Relaxed structures from a DFT study of In on Ti's site in TiO2 (I41/amd)

They can include metastable forms and reference structures, such as a clean host or a free molecule. Learned potentials proposed many of the starting structures, and made any amorphous part.

A periodic cell (InO96Ti47, charge +3), relaxed in r2SCAN:
144
Lattice="0 -7.5551 9.58 0 7.5551 9.58 -11.3326 -7.5551 0" pbc="T T T"
O -3.715 -2.809 0.8
O -9.957 -6.676 0.951
Ti -7.41 -4.757 1.151
O -9.408 -5.471 1.572
O -5.644 -4.636 1.577
O -1.886 -0.785 1.597
O -7.644 -4.65 3.078
O -11.279 -8.49 3.175
O -3.812 -4.722 3.184
O -3.77 -0.934 3.179
Ti -5.705 -4.694 3.599
Ti -1.917 -0.913 3.644
Ti -9.426 -8.476 3.747
Ti -9.482 -4.736 3.789
O -5.768 -6.595 3.967
O -5.682 -2.826 4.003
O -1.889 -2.809 3.981
O -1.881 0.957 4.034
O -9.385 -6.61 4.111
O -9.435 -8.504 5.634
O -5.711 -4.708 5.558
O -1.923 -4.709 5.562
O -5.648 -0.94 5.572
O -1.883 -0.935 5.591
O -1.9 2.858 5.63
O -9.45 -4.695 5.664
Ti -9.44 -10.435 5.997
Ti -5.705 -6.593 5.974
Ti -9.434 -2.756 6.013
Ti -5.664 -2.815 5.997
Ti -1.903 -2.837 5.977
Ti -1.89 0.964 6.011
Ti -9.429 -6.609 6.083
O -11.326 -6.585 6.41
O -7.564 -6.606 6.43
O -3.82 -6.581 6.36
O -7.562 -2.814 6.408
O -3.783 -2.832 6.396
O -0.006 -2.832 6.358
O -3.757 0.942 6.387
O -0.005 4.789 6.431
O -1.913 -6.649 7.912
O -5.642 0.966 7.932
O -9.458 -10.393 7.952
O -9.442 -6.576 8.032
O -5.672 -6.594 7.965
O -1.881 -2.859 7.969
O -5.666 -2.833 7.988
O -9.46 -2.738 7.999
O -1.895 1.003 7.989
O -1.881 4.81 8.004
Ti -0.008 -2.712 8.322
Ti -7.516 0.945 8.312
Ti -7.572 -10.391 8.382
Ti -7.529 -6.603 8.43
Ti -3.791 -6.601 8.372
Ti -7.557 -2.825 8.383
Ti -3.779 -2.834 8.387
Ti -3.784 0.961 8.396
Ti -0.019 1.018 8.362
Ti -0.006 4.779 8.368
O -7.52 -0.934 8.75
O -0.036 -0.883 8.715
O -11.328 -12.413 8.759
O -7.552 -8.505 8.804
O -3.807 -8.486 8.791
O -7.554 -4.701 8.805
O -3.762 -4.724 8.794
O -3.753 -0.936 8.787
O -3.771 2.853 8.794
O -0.007 2.921 8.801
O -0.021 6.789 8.97
O -11.181 -10.249 10.266
O -7.289 0.939 10.291
O -0.035 0.973 10.347
O -7.72 -10.429 10.375
O -7.518 -6.604 10.394
O -3.892 -6.609 10.359
O -11.285 -2.823 10.447
O -7.699 -2.786 10.378
O -3.735 -2.837 10.368
O -3.793 0.955 10.375
Ti -7.381 -0.92 10.716
Ti -11.312 -8.454 10.778
Ti -7.575 -8.516 10.774
Ti -3.838 -8.48 10.771
Ti -11.33 -4.773 10.806
Ti -7.57 -4.703 10.779
Ti -3.827 -4.727 10.776
In -0.07 -4.615 10.81
Ti -3.716 -0.946 10.759
Ti -3.734 2.852 10.767
Ti -0.125 6.448 10.839
O -9.464 -0.38 11.062
O -5.684 -8.57 11.178
O -9.443 -8.4 11.188
O -9.462 -4.747 11.18
O -5.7 -4.644 11.194
O -5.624 -1.025 11.169
O -1.874 -0.961 11.18
O -1.887 2.861 11.184
O -2.01 -4.883 11.282
O -7.627 -0.967 12.662
O -7.558 -8.519 12.764
O -7.583 -4.694 12.768
O -3.826 -4.689 12.819
O -3.793 -0.921 12.767
O -0.002 -0.948 12.753
O -0.018 2.835 12.77
O -11.287 -12.253 12.893
Ti -9.442 -8.495 13.162
Ti -5.684 -8.496 13.177
Ti -9.46 -4.713 13.163
Ti -5.711 -4.696 13.188
Ti -1.986 -4.711 13.237
Ti -5.666 -0.94 13.187
Ti -1.892 -0.943 13.175
Ti -1.92 2.851 13.176
O -9.429 -6.601 13.54
O -1.912 0.953 13.546
O -9.439 -10.373 13.604
O -5.681 -6.603 13.553
O -9.459 -2.817 13.574
O -5.715 -2.808 13.592
O -1.9 -2.824 13.591
O -9.435 -8.476 15.15
O -9.43 -4.717 15.148
O -5.681 -0.925 15.146
O -1.909 -0.93 15.148
O -5.647 -4.703 15.159
Ti -9.355 -6.599 15.506
Ti -5.612 -6.6 15.526
Ti -1.976 0.953 15.516
Ti -5.675 -2.826 15.579
Ti -1.909 -2.807 15.586
O -7.506 -6.592 15.907
O -0.005 0.976 15.85
O -7.556 -2.83 15.976
O -3.783 -2.803 15.992
O -9.408 -6.668 17.445
O -5.68 -2.839 17.577
Ti -11.322 -6.576 17.684
Ti -3.793 -2.811 17.972
O -7.6 -4.734 18.337

A periodic cell (InO96Ti47, atomic moments summing to 0.8 μB), relaxed in r2SCAN:
144
Lattice="0 -7.5551 9.58 0 7.5551 9.58 -11.3326 -7.5551 0" pbc="T T T"
O -3.781 -2.829 0.796
Ti -7.528 -4.725 1.234
O -5.639 -4.721 1.634
O -1.891 -0.952 1.614
O -7.513 -4.725 3.24
O -3.761 -4.723 3.199
O -3.78 -0.938 3.19
O 0.001 -0.928 3.185
Ti -9.435 -8.488 3.601
Ti -9.44 -4.719 3.641
Ti -5.656 -4.722 3.621
Ti -5.666 -0.944 3.602
Ti -1.896 -0.938 3.598
O -9.415 -6.615 4.018
O -5.643 -6.615 4.019
O -5.645 -2.829 4.018
O -1.893 -2.833 3.999
O -1.917 0.937 4.016
O -9.424 -8.496 5.592
O -9.406 -4.72 5.622
O -5.648 -4.722 5.608
O -1.864 -4.723 5.585
O -5.667 -0.944 5.593
O -1.91 -0.945 5.589
O -1.928 2.832 5.622
Ti -9.439 -10.388 5.973
Ti -9.429 -6.61 5.997
Ti -5.659 -6.614 6
Ti -9.429 -2.83 5.994
Ti -5.661 -2.83 5.997
Ti -1.897 -2.836 5.971
Ti -5.67 0.941 5.998
Ti -1.903 0.942 5.994
O -0.001 -2.742 6.343
O -7.541 -6.619 6.406
O -3.769 -6.617 6.411
O -7.543 -2.826 6.405
O -3.771 -2.827 6.409
O -3.789 0.938 6.405
O -0.001 0.958 6.38
O 0.001 4.709 6.38
O -9.459 -10.456 7.985
O -9.436 -6.582 7.976
O -5.66 -6.623 7.994
O -1.873 -6.544 7.984
O -9.438 -2.856 7.976
O -1.878 -2.887 7.982
O -5.661 -2.821 7.991
O -5.671 0.933 7.991
O -1.894 0.968 7.976
O -1.896 4.694 7.976
Ti -0.001 -2.67 8.311
Ti -7.55 -10.4 8.401
Ti -11.331 -6.561 8.353
Ti -7.552 -6.613 8.392
Ti -3.782 -6.599 8.4
Ti -7.553 -2.837 8.391
Ti -3.785 -2.836 8.4
Ti -7.547 0.949 8.4
Ti -3.78 0.949 8.391
Ti -0.001 4.673 8.353
O 0 -4.721 8.506
O -11.324 -8.424 8.727
O -0.006 6.536 8.727
O -7.591 -8.504 8.792
O -3.741 -8.494 8.791
O -7.542 -4.724 8.796
O -3.789 -4.718 8.806
O -7.584 -0.944 8.792
O -3.748 -0.944 8.792
O -3.789 2.836 8.796
O 0.001 2.833 8.792
O -11.324 -14.275 10.25
O -0.009 -2.723 10.251
O -7.529 -10.387 10.38
O -7.552 -6.614 10.376
O -3.805 -6.611 10.379
O -7.551 -2.833 10.375
O -3.8 -2.828 10.38
O -7.534 0.94 10.38
O -3.782 0.946 10.375
O -0.001 0.959 10.36
O 0 4.708 10.359
Ti -7.552 -8.504 10.783
Ti -3.779 -8.495 10.783
Ti -7.558 -4.724 10.784
Ti -3.804 -4.719 10.813
In 0 -4.721 10.763
Ti -7.552 -0.946 10.784
Ti -3.78 -0.943 10.784
Ti 0 -0.917 10.793
Ti -3.775 2.836 10.784
Ti 0 2.834 10.794
Ti 0.001 6.584 10.792
O -9.441 -8.489 11.194
O -5.666 -8.499 11.191
O -9.447 -4.721 11.188
O -5.693 -4.721 11.214
O -9.44 -0.958 11.196
O -5.666 -0.944 11.192
O -1.892 -0.929 11.196
O -1.886 2.834 11.188
O -9.336 -12.271 11.268
O -1.996 -4.727 11.268
O -7.551 -8.505 12.771
O -7.571 -4.72 12.779
O -3.818 -4.719 12.82
O -3.78 -0.951 12.771
O 0 -0.959 12.766
O -7.552 -0.937 12.771
O 0.001 2.833 12.769
O 0 -4.72 12.942
Ti -9.436 -8.505 13.179
Ti -9.443 -4.718 13.172
Ti -5.677 -4.72 13.201
Ti -1.895 -4.723 13.221
Ti -1.896 -0.954 13.181
Ti -5.666 -0.944 13.182
Ti -1.889 2.831 13.172
O -9.413 -10.38 13.597
O -9.438 -6.61 13.579
O -5.686 -6.614 13.598
O -9.44 -2.828 13.582
O -5.688 -2.827 13.599
O -1.916 -2.828 13.598
O -1.891 0.941 13.582
O -9.423 -8.498 15.17
O -9.47 -4.72 15.165
O -5.686 -4.721 15.188
O -5.667 -0.944 15.174
O -1.91 -0.947 15.172
Ti -9.434 -6.607 15.551
Ti -5.673 -2.829 15.58
Ti -1.903 -2.833 15.578
Ti -1.893 0.944 15.552
O -11.331 -6.7 15.923
O -7.561 -6.616 15.989
O -7.564 -2.826 15.991
O -3.791 -2.824 15.986
O -9.454 -6.555 17.562
O -5.672 -2.82 17.573
Ti 0.001 0.783 17.891
Ti -3.78 -2.83 17.972
O -7.541 -4.725 18.387

A periodic cell (InO96Ti47, charge +2, atomic moments summing to 0.9 μB), relaxed in r2SCAN:
144
Lattice="0 -7.5551 9.58 0 7.5551 9.58 -11.3326 -7.5551 0" pbc="T T T"
O -3.74 -2.821 0.79
O -10.164 -7.11 0.977
Ti -7.518 -4.715 1.204
O -5.638 -4.69 1.612
O -1.928 -0.815 1.593
O -11.289 -8.499 3.141
O -7.516 -4.695 3.218
O -3.76 -4.723 3.182
O -3.775 -0.958 3.185
Ti -9.417 -4.717 3.648
Ti -5.657 -4.713 3.597
Ti -5.679 -0.951 3.613
Ti -1.925 -0.933 3.65
Ti -9.445 -8.501 3.766
O -9.403 -6.61 4.039
O -5.694 -6.621 3.978
O -5.641 -2.83 4.014
O -1.863 -2.828 3.976
O -1.914 0.93 4.036
O -9.445 -8.512 5.613
O -9.428 -4.702 5.64
O -5.672 -4.723 5.583
O -1.922 -4.729 5.557
O -1.876 -0.958 5.588
O -5.673 -0.944 5.582
O -1.91 2.834 5.623
Ti -9.442 -10.462 5.997
Ti -9.438 -6.557 6.022
Ti -5.709 -6.602 5.964
Ti -1.896 -2.863 5.976
Ti -9.427 -2.803 5.999
Ti -5.656 -2.835 5.992
Ti -1.895 0.948 6.007
Ti -5.62 0.95 5.961
O -11.331 -6.603 6.381
O -7.567 -6.622 6.396
O -3.822 -6.626 6.351
O -0.001 -2.86 6.353
O -7.554 -2.83 6.406
O -3.779 -2.828 6.391
O -3.766 0.916 6.394
O -0.003 4.746 6.41
O -1.925 -6.647 7.9
O -9.456 -10.422 7.961
O -9.44 -6.572 7.986
O -5.679 -6.6 7.958
O -1.881 -2.869 7.955
O -5.659 -2.844 7.99
O -9.456 -2.732 7.992
O -5.654 0.969 7.957
O -1.891 0.97 7.984
O -1.891 4.757 7.981
Ti -0.01 -2.763 8.332
Ti -0.004 0.971 8.34
Ti -0.004 4.721 8.343
Ti -7.556 -10.387 8.381
Ti -7.545 -6.604 8.399
Ti -3.799 -6.61 8.373
Ti -7.553 -2.827 8.381
Ti -3.775 -2.847 8.385
Ti -7.532 0.973 8.351
Ti -3.783 0.95 8.398
O -11.319 -12.458 8.727
O -11.325 -8.474 8.695
O -7.577 -8.495 8.779
O -3.802 -8.499 8.783
O -11.331 -4.681 8.772
O -7.559 -4.702 8.791
O -3.757 -4.731 8.782
O -7.48 -0.928 8.759
O -3.756 -0.949 8.787
O -3.776 2.841 8.788
O -0.121 6.712 8.891
O -3.889 -6.62 10.344
O -0.029 -2.737 10.26
O -0.001 0.94 10.325
O -7.45 0.957 10.34
O -7.548 -10.386 10.356
O -7.527 -6.603 10.37
O -11.298 -2.864 10.4
O -7.659 -2.792 10.374
O -3.707 -2.846 10.368
O -3.781 0.943 10.37
Ti -7.348 -0.918 10.708
In -11.324 -12.27 10.788
Ti -11.311 -8.499 10.761
Ti -7.563 -8.5 10.762
Ti -3.858 -8.493 10.759
Ti -11.33 -4.798 10.789
Ti -7.552 -4.705 10.774
Ti -3.783 -4.737 10.782
Ti -3.691 -0.955 10.756
Ti -3.769 2.839 10.772
Ti -0.196 6.422 10.799
O -9.47 -0.644 10.948
O -9.439 -8.49 11.164
O -5.681 -8.53 11.188
O -9.447 -4.748 11.168
O -5.682 -4.667 11.178
O -5.603 -0.985 11.165
O -1.869 -0.914 11.183
O -1.877 2.835 11.166
O -9.337 -12.319 11.267
O -1.967 -4.947 11.252
O -7.64 -0.959 12.648
O -11.325 -8.519 12.74
O -7.554 -8.518 12.756
O -11.329 -4.752 12.75
O -7.564 -4.717 12.757
O -3.8 -4.679 12.787
O -3.783 -0.968 12.768
O -11.324 -12.307 12.922
Ti -9.434 -4.732 13.142
Ti -9.438 -8.514 13.152
Ti -5.663 -4.711 13.165
Ti -1.896 -4.733 13.221
Ti -5.656 -0.953 13.187
Ti -1.882 -0.96 13.177
Ti -1.892 2.835 13.154
O -9.418 -6.622 13.538
O -1.907 0.934 13.543
O -9.43 -10.386 13.597
O -5.66 -6.61 13.565
O -9.453 -2.841 13.567
O -5.726 -2.822 13.575
O -1.889 -2.84 13.583
O -9.427 -8.498 15.14
O -9.431 -4.74 15.143
O -5.696 -0.947 15.139
O -1.896 -0.948 15.145
O -5.632 -4.714 15.153
Ti -9.347 -6.629 15.506
Ti -1.995 0.938 15.506
Ti -5.678 -2.842 15.566
Ti -1.918 -2.83 15.571
O -0.005 0.945 15.838
O -7.515 -6.578 15.928
O -7.559 -2.845 15.969
O -3.787 -2.809 15.974
O -9.415 -6.713 17.466
O -5.676 -2.838 17.556
Ti -0.001 0.928 17.659
Ti -3.787 -2.828 17.966
O -7.594 -4.721 18.355

A periodic cell (InO48Ti23, charge +3), relaxed in HSE06:
72
Lattice="0 0 9.58 -7.5551 7.5551 0 -9.4438 -1.8888 4.79" pbc="T T T"
Ti -3.869 2.853 1.192
Ti -7.677 6.413 1.235
O -9.43 6.763 1.558
O -5.724 2.817 1.654
O -7.503 6.594 3.147
O -11.31 6.655 3.108
O -7.627 2.794 3.169
O -3.876 2.829 3.265
Ti -5.627 -0.958 3.562
Ti -5.75 2.8 3.623
Ti -9.494 3.002 3.557
Ti -9.469 6.699 3.585
O -9.467 4.805 3.913
O -9.482 0.768 4.014
O -5.746 0.913 4.002
O -1.891 0.988 3.998
O -13.189 4.72 3.974
O -5.724 4.686 4.055
O -5.405 -0.973 5.503
O -9.305 3.01 5.469
O -9.479 6.647 5.522
O -5.851 2.775 5.614
O -13.363 2.865 5.578
O -8.087 -1.02 5.764
Ti -13.044 4.722 5.939
Ti -5.551 0.865 5.955
Ti -1.914 0.985 5.97
In -9.545 1.097 6.027
Ti -5.671 4.615 6.01
Ti -9.393 4.802 5.996
O -15.145 5.313 6.265
O -7.557 0.152 6.355
O -3.795 1.005 6.357
O -11.295 4.65 6.392
O -11.512 0.915 6.494
O -7.561 4.828 6.47
O -1.953 0.909 7.915
O -5.776 1.003 7.859
O -13.31 4.66 7.864
O -5.703 4.74 8
O -9.464 4.778 7.981
O -9.405 0.985 8.084
Ti -11.493 0.982 8.427
Ti -3.835 0.975 8.375
Ti -11.35 4.723 8.402
Ti -7.564 4.687 8.392
Ti -7.628 0.887 8.54
Ti -15.111 4.706 8.523
O -11.422 6.622 8.749
O -3.806 2.849 8.812
O -11.387 2.853 8.808
O -7.571 2.871 8.82
O -7.525 -0.977 8.862
O -7.59 6.775 8.988
O -3.865 0.956 10.307
O -11.342 4.748 10.339
O -7.579 0.927 10.397
O -11.371 0.967 10.388
O -15.088 4.687 10.383
O -7.533 4.699 10.436
Ti -11.353 6.646 10.717
Ti -7.476 -1.015 10.808
Ti -11.358 2.845 10.787
Ti -7.591 2.771 10.821
O -9.458 -0.939 11.13
O -5.641 -0.935 11.15
O -13.266 2.798 11.203
O -9.48 2.875 11.165
O -7.521 -1.024 12.693
O -11.352 2.824 12.758
Ti -9.458 -0.924 12.96
Ti -13.261 2.842 13.173

A periodic cell (InO48Ti23, charge +2, net moment 1 μB), relaxed in HSE06:
72
Lattice="0 0 9.58 -7.5551 7.5551 0 -9.4438 -1.8888 4.79" pbc="T T T"
Ti -3.82 2.848 1.215
Ti -7.767 6.402 1.197
O -5.707 2.841 1.647
O -9.488 6.751 1.577
O -7.505 6.63 3.104
O -7.606 2.794 3.175
O -3.845 2.852 3.228
O -11.341 6.645 3.155
Ti -9.465 3.001 3.547
Ti -5.67 -0.937 3.602
Ti -5.676 2.817 3.602
Ti -9.487 6.71 3.6
O -9.42 4.803 3.894
O -9.461 0.709 3.989
O -5.738 0.939 4.021
O -1.937 0.979 4.005
O -13.146 4.728 3.995
O -5.726 4.712 4.04
O -9.446 3.006 5.451
O -9.462 6.64 5.523
O -5.615 -0.948 5.557
O -5.694 2.83 5.604
O -13.293 2.866 5.588
O -8.241 -1.514 5.835
Ti -13.006 4.73 5.939
Ti -5.702 0.921 6
In -9.48 1.043 6.007
Ti -2.011 0.987 5.98
Ti -5.637 4.642 6.016
Ti -9.375 4.787 5.982
O -15.159 4.931 6.072
O -3.817 0.973 6.383
O -11.279 4.753 6.402
O -7.552 4.78 6.444
O -11.465 0.875 6.477
O -7.49 0.928 6.491
O -13.329 4.694 7.85
O -1.936 0.892 7.906
O -5.656 0.959 7.999
O -9.462 4.724 7.967
O -5.686 4.753 7.999
O -9.468 0.95 8.129
Ti -7.568 0.944 8.416
Ti -11.368 0.982 8.428
Ti -3.821 0.972 8.393
Ti -11.335 4.732 8.422
Ti -7.562 4.684 8.381
Ti -15.127 4.702 8.551
O -7.522 -0.949 8.811
O -11.393 2.866 8.806
O -7.551 2.853 8.81
O -3.764 2.856 8.817
O -11.38 6.609 8.789
O -7.679 6.684 8.906
O -3.857 0.958 10.34
O -7.553 0.938 10.399
O -11.388 0.968 10.391
O -15.102 4.716 10.372
O -11.344 4.743 10.356
O -7.572 4.673 10.396
Ti -11.406 6.65 10.742
Ti -7.509 -0.929 10.768
Ti -11.342 2.846 10.795
Ti -7.569 2.754 10.825
O -9.456 -0.924 11.098
O -5.668 -0.92 11.173
O -13.248 2.848 11.212
O -9.474 2.859 11.158
O -7.54 -1.062 12.7
O -11.342 2.826 12.757
Ti -9.47 -0.968 12.912
Ti -13.238 2.837 13.191

A periodic cell (InO48Ti23, charge +1), relaxed in HSE06:
72
Lattice="0 0 9.58 -7.5551 7.5551 0 -9.4438 -1.8888 4.79" pbc="T T T"
Ti -3.809 2.849 1.205
Ti -7.687 6.411 1.24
O -5.711 2.922 1.617
O -9.459 6.804 1.581
O -11.357 6.646 3.132
O -7.612 2.841 3.161
O -3.843 2.858 3.203
O -7.621 6.517 3.224
Ti -9.491 2.979 3.548
Ti -5.676 -0.924 3.592
Ti -5.687 2.878 3.598
Ti -9.491 6.693 3.598
O -9.52 4.784 3.911
O -9.472 0.778 3.975
O -5.737 0.957 3.996
O -1.941 0.986 4.008
O -13.22 4.729 4
O -5.676 4.74 4.015
O -5.566 -0.938 5.527
O -9.412 2.993 5.465
O -9.501 6.642 5.535
O -13.132 2.829 5.558
O -5.735 2.859 5.576
Ti -13.066 4.718 5.948
Ti -5.66 4.726 5.95
Ti -5.708 0.941 5.957
In -9.477 1.039 6.004
Ti -2.01 0.988 5.968
Ti -9.403 4.785 5.976
O -15.114 4.277 6.31
O -3.822 0.994 6.374
O -11.308 4.713 6.388
O -7.558 4.821 6.424
O -15.49 5.655 6.44
O -11.45 0.81 6.474
O -7.494 0.833 6.459
O -1.939 0.923 7.902
O -13.255 4.814 7.886
O -9.455 4.776 7.946
O -5.669 0.968 7.975
O -5.703 4.787 7.993
O -9.469 0.986 8.121
Ti -15.163 4.796 8.338
Ti -11.376 0.986 8.425
Ti -7.563 0.959 8.407
Ti -3.833 0.984 8.372
Ti -7.562 4.692 8.374
Ti -11.355 4.762 8.399
O -7.557 -0.9 8.83
O -11.4 2.879 8.792
O -7.535 2.873 8.767
O -3.8 2.856 8.789
O -11.344 6.633 8.782
O -7.588 6.813 9
O -3.883 0.967 10.333
O -15.123 4.744 10.287
O -11.408 0.98 10.376
O -7.533 0.966 10.381
O -7.737 4.672 10.35
O -11.317 4.758 10.351
Ti -7.492 -0.97 10.748
Ti -11.367 6.665 10.745
Ti -7.572 2.771 10.812
Ti -11.357 2.867 10.773
O -9.463 -0.919 11.092
O -5.665 -0.943 11.149
O -9.489 2.812 11.166
O -13.262 2.874 11.195
O -7.54 -0.998 12.701
O -11.359 2.835 12.737
Ti -9.465 -0.919 12.906
Ti -13.254 2.845 13.169

A periodic cell (InO48Ti23, net moment 1 μB), relaxed in HSE06:
72
Lattice="0 0 9.58 -7.5551 7.5551 0 -9.4438 -1.8888 4.79" pbc="T T T"
Ti -3.801 2.843 1.23
Ti -7.546 6.581 1.198
O -5.693 2.847 1.649
O -9.445 6.628 1.609
O -7.594 2.775 3.19
O -3.827 2.843 3.235
O -11.336 6.644 3.175
O -7.551 6.674 3.158
Ti -9.45 3.049 3.507
Ti -5.656 -0.939 3.604
Ti -5.662 2.816 3.623
Ti -9.444 6.702 3.572
O -9.444 0.944 3.7
O -9.427 4.829 3.938
O -5.679 0.934 4.037
O -1.925 0.982 4.033
O -13.216 4.722 4.009
O -5.719 4.719 4.013
O -9.421 -1.068 5.427
O -9.465 2.958 5.43
O -5.654 -0.953 5.577
O -13.243 2.844 5.576
O -5.639 2.833 5.588
O -9.456 6.631 5.56
In -9.444 0.945 5.959
Ti -5.642 0.933 6.022
Ti -1.889 0.963 5.999
Ti -13.219 4.721 5.992
Ti -5.662 4.715 5.989
Ti -9.449 4.753 5.989
O -3.75 0.94 6.438
O -15.105 4.704 6.412
O -11.336 4.75 6.411
O -7.552 4.717 6.4
O -7.442 0.946 6.491
O -11.445 0.951 6.491
O -9.445 4.649 7.947
O -5.613 0.927 8.024
O -1.846 0.993 7.979
O -13.219 4.718 7.97
O -5.659 4.677 7.965
O -9.442 0.942 8.127
Ti -7.557 0.913 8.428
Ti -11.334 0.979 8.428
Ti -3.783 0.963 8.411
Ti -7.553 4.632 8.362
Ti -15.107 4.703 8.385
Ti -11.335 4.744 8.385
O -7.562 6.503 8.727
O -7.508 -0.965 8.819
O -7.509 2.795 8.824
O -3.751 2.843 8.827
O -11.366 2.854 8.819
O -11.266 6.615 8.803
O -7.547 4.703 10.35
O -7.564 0.928 10.405
O -3.815 0.947 10.378
O -11.329 0.963 10.405
O -15.087 4.704 10.363
O -11.363 4.743 10.362
Ti -7.533 -0.962 10.773
Ti -7.552 2.816 10.789
Ti -11.35 2.851 10.774
Ti -11.334 6.619 10.78
O -9.433 -1.041 11.137
O -9.453 2.939 11.14
O -5.665 -0.956 11.207
O -13.221 2.854 11.208
O -7.559 -0.937 12.761
O -11.325 2.822 12.76
Ti -9.435 -1.162 13.084
Ti -13.229 2.83 13.184

A periodic cell (InO48Ti23, charge -1), relaxed in HSE06:
72
Lattice="0 0 9.58 -7.5551 7.5551 0 -9.4438 -1.8888 4.79" pbc="T T T"
Ti -3.792 2.84 1.224
Ti -7.551 6.599 1.172
O -5.677 2.839 1.63
O -9.448 6.602 1.607
O -3.83 2.833 3.234
O -7.563 2.864 3.16
O -11.337 6.632 3.171
O -7.547 6.654 3.159
Ti -9.444 2.833 3.541
Ti -5.662 -0.943 3.596
Ti -5.673 2.828 3.611
Ti -9.438 6.613 3.577
O -9.441 0.942 3.817
O -5.704 0.937 4.026
O -1.925 0.954 4.023
O -13.216 4.719 4.012
O -5.69 4.728 4.014
O -9.439 4.775 3.951
O -9.44 -1.06 5.472
O -9.457 2.951 5.473
O -5.654 -0.949 5.57
O -13.243 2.842 5.569
O -5.66 2.837 5.578
O -9.449 6.621 5.555
In -9.445 0.945 5.986
Ti -5.655 0.94 6.016
Ti -1.895 0.943 5.988
Ti -13.222 4.723 5.987
Ti -9.45 4.736 5.959
Ti -5.67 4.721 5.987
O -3.771 0.947 6.42
O -15.105 4.707 6.407
O -11.341 4.749 6.407
O -7.555 4.74 6.397
O -7.441 0.942 6.503
O -11.451 0.951 6.504
O -1.875 0.906 7.949
O -9.446 4.668 7.947
O -5.608 0.938 8.022
O -13.218 4.715 7.963
O -5.656 4.687 7.96
O -9.44 0.94 8.158
Ti -11.343 0.94 8.435
Ti -7.553 0.942 8.436
Ti -3.773 0.944 8.4
Ti -15.11 4.719 8.381
Ti -11.328 4.721 8.38
Ti -7.557 4.712 8.366
O -7.548 6.554 8.74
O -7.506 -0.959 8.816
O -11.367 2.844 8.816
O -7.512 2.821 8.814
O -3.727 2.837 8.818
O -11.296 6.601 8.803
O -7.558 4.715 10.345
O -7.538 0.939 10.406
O -3.797 0.944 10.369
O -11.36 0.954 10.406
O -15.105 4.714 10.361
O -11.35 4.734 10.36
Ti -7.54 -0.957 10.778
Ti -11.349 2.849 10.776
Ti -7.551 2.839 10.777
Ti -11.33 6.615 10.777
O -9.438 -0.964 11.15
O -5.658 -0.947 11.196
O -13.233 2.847 11.194
O -9.453 2.86 11.151
O -7.539 -0.991 12.738
O -11.343 2.869 12.739
Ti -9.442 -0.958 13.119
Ti -13.222 2.829 13.175

A periodic cell (InO48Ti23, charge +3, net moment 2 μB), relaxed in HSE06:
72
Lattice="0 0 9.58 -7.5551 7.5551 0 -9.4438 -1.8888 4.79" pbc="T T T"
Ti -3.849 2.849 1.184
Ti -7.764 6.389 1.186
O -5.722 2.851 1.641
O -9.484 6.732 1.57
O -7.506 6.617 3.093
O -7.63 2.784 3.172
O -3.908 2.844 3.244
O -11.331 6.675 3.158
Ti -5.653 -0.946 3.593
Ti -5.791 2.828 3.608
Ti -9.504 2.992 3.563
Ti -9.467 6.708 3.588
O -9.436 4.798 3.893
O -9.46 0.7 4.033
O -5.757 0.939 4.03
O -1.855 1.005 3.985
O -13.145 4.727 3.987
O -5.75 4.71 4.036
O -9.445 3.003 5.463
O -9.449 6.653 5.504
O -5.613 -0.949 5.552
O -5.713 2.83 5.602
O -13.305 2.868 5.585
O -8.251 -1.509 5.824
Ti -13.008 4.728 5.938
Ti -5.674 0.915 5.964
Ti -1.981 0.995 5.962
Ti -5.639 4.646 6.014
Ti -9.379 4.8 5.971
In -9.478 1.054 6.051
O -15.163 4.943 6.065
O -3.8 0.954 6.379
O -11.283 4.762 6.395
O -7.558 4.798 6.436
O -11.471 0.902 6.521
O -7.483 0.915 6.537
O -1.908 0.889 7.904
O -13.33 4.692 7.852
O -5.593 0.968 8.016
O -9.464 4.734 7.956
O -5.693 4.721 8.001
O -9.471 0.961 8.257
Ti -7.35 0.943 8.432
Ti -11.59 0.992 8.442
Ti -3.716 0.961 8.4
Ti -11.331 4.738 8.412
Ti -7.578 4.699 8.365
Ti -15.131 4.7 8.543
O -7.563 -0.936 8.792
O -11.347 2.849 8.785
O -7.614 2.825 8.791
O -3.744 2.854 8.826
O -11.361 6.609 8.786
O -7.671 6.672 8.891
O -3.828 0.957 10.34
O -11.348 4.734 10.343
O -7.479 0.934 10.407
O -11.464 0.972 10.4
O -15.102 4.722 10.362
O -7.576 4.661 10.374
Ti -11.403 6.642 10.742
Ti -7.511 -0.931 10.765
Ti -7.595 2.748 10.797
Ti -11.341 2.844 10.791
O -9.444 -0.883 11.105
O -5.659 -0.937 11.17
O -9.484 2.826 11.161
O -13.257 2.866 11.21
O -7.532 -1.066 12.697
O -11.347 2.821 12.755
Ti -9.429 -0.962 12.927
Ti -13.256 2.846 13.184
